Relaxed structures: RhCuAl4

Films of RhCuAl4 with (100) faces were cut to different thicknesses. Each has the bulk's composition, and bare surfaces. The in-plane lattice was held at the bulk's, and all atoms relaxed.

The (100) surface of RhCuAl4 (I422), 6.0 Å film, relaxed in PBE (GPAW):
12
Lattice="6.0478 0 0 0 5.0427 0 0 0 18.0012" pbc="T T F"
Al 5.033 0.915 6.573
Al 1.015 4.128 6.573
Cu 3.024 2.521 7.299
Rh 3.024 0 7.658
Al 1.01 1.272 8.447
Al 5.038 3.771 8.447
Al 4.034 1.249 9.554
Al 2.014 3.793 9.554
Rh 0 2.521 10.344
Cu 0 0 10.703
Al 2.009 1.606 11.428
Al 4.039 3.437 11.428

The (100) surface of RhCuAl4 (I422), 9.1 Å film, relaxed in PBE (GPAW):
18
Lattice="6.0478 0 0 0 5.0427 0 0 0 21.0196" pbc="T T F"
Al 5.04 0.972 6.65
Al 1.008 4.07 6.65
Cu 3.024 2.521 7.359
Rh 3.024 0 7.652
Al 1.049 1.304 8.5
Al 4.999 3.739 8.5
Al 4.009 1.28 9.566
Al 2.038 3.763 9.566
Cu 0 0 10.51
Rh 0 2.521 10.51
Al 2.038 1.28 11.453
Al 4.009 3.763 11.453
Al 4.999 1.304 12.52
Al 1.049 3.739 12.52
Rh 3.024 0 13.367
Cu 3.024 2.521 13.66
Al 1.008 0.972 14.369
Al 5.04 4.07 14.369

The (100) surface of RhCuAl4 (I422), 12.1 Å film, relaxed in PBE (GPAW):
24
Lattice="6.0478 0 0 0 5.0427 0 0 0 24.0379" pbc="T T F"
Al 5.077 1.132 6.792
Al 0.971 3.911 6.792
Cu 3.024 2.521 7.382
Rh 3.024 0 7.586
Al 1.107 1.297 8.538
Al 4.941 3.746 8.538
Al 3.974 1.246 9.59
Al 2.074 3.797 9.59
Cu 0 0 10.513
Rh 0 2.521 10.505
Al 2.023 1.243 11.5
Al 4.024 3.799 11.5
Al 5.047 1.278 12.538
Al 1 3.765 12.538
Rh 3.024 0 13.533
Cu 3.024 2.521 13.525
Al 0.95 1.276 14.447
Al 5.098 3.767 14.447
Al 4.131 1.224 15.5
Al 1.917 3.818 15.5
Rh 0 2.521 16.452
Cu 0 0 16.656
Al 2.053 1.389 17.246
Al 3.995 3.654 17.246
